Computed properties of FeCo2Ni4Ag (Pmm2)

This crystal was modelled from FeCo2Ni4Cu (Pmm2; itself made from Ni3Fe by substitution) by replacing Cu by Ag.

Method
We optimised the atoms and lattice with plane-wave PBEsol in VASP, keeping the symmetry. For comparison we relaxed it with the machine-learned potential MACE-MPA-0.

Computing times, on virtual CPUs of a shared server
Method | k-points | One run
PBEsol (VASP) | 11×11×6 | 2.7 min on 8 CPUs
MACE-MPA-0 | n/a | under 1 s on 1 CPU
One run is the wall time to compute the 8-atom cell from scratch, at fixed geometry with those k-points, plus any analysis of its bands, orbitals and charges, which differs between methods.

The density of states is a broadened average over interpolated bands, and can be 20% or more from the value at the Fermi level itself. The spins were started parallel, and another order may lie lower.

Properties
Property | PBEsol | MACE-MPA-0
Formation energy (eV/atom) | 0.119 | 0.126
Spin moment per atom (μB) | 1.01 | n/a
Volume per atom (Å³) | 11.25 | 11.96
Bulk modulus (GPa) | n/a | 178
Density of states at E_F (states/eV per atom) | 0.96 | n/a

It has no band gap in PBEsol, and the states at the Fermi level are mainly Ni d and Co d.

Stability
At 0 K, MACE-MPA-0 finds no imaginary vibration in a supercell of 32 atoms. In PBEsol it is unstable against its elements.

Structure
Orthorhombic, Pmm2 (No. 25), with a = 3.568 Å, b = 3.601 Å, c = 7.004 Å
Fe 1a (0, 0, 0.002)
Co 1b (0, 1/2, 0.239), 1d (1/2, 1/2, 0.491)
Ni 1d (1/2, 1/2, 0.001), 1c (1/2, 0, 0.237), 1b (0, 1/2, 0.764), 1c (1/2, 0, 0.764)
Ag 1a (0, 0, 0.502)